Relaxed structures: VCo5

In VCo5, a fraction x of the V atoms was replaced by Nb. Every composition used one cell of 12 atoms with 2 of these sites, and the atoms and the lattice relaxed.

VCo5 (Cmmm), spin-polarized, relaxed in r2SCAN (doubtful):
{"group": "Cmmm", "cell": {"a": 3.508, "b": 10.743, "c": 3.516}, "sites": [["Co", "2c", 0, 0.5, 0.5], ["Co", "4i", 0, 0.332, 0], ["Co", "4j", 0, 0.1696, 0.5], ["V", "2a", 0, 0, 0]]}

NbVCo10 (C2/m), spin-polarized, relaxed in PBEsol (doubtful):
{"group": "C2/m", "cell": {"a": 7.027, "b": 7.026, "c": 5.578, "beta": 108.33}, "sites": [["Co", "4e", 0.25, 0.25, 0], ["Co", "4i", 0.1597, 0.5, 0.6616], ["Co", "4i", 0.1682, 0, 0.6532], ["Co", "8j", 0.0863, 0.2549, 0.3445], ["Nb", "2a", 0, 0, 0], ["V", "2b", 0, 0.5, 0]]}
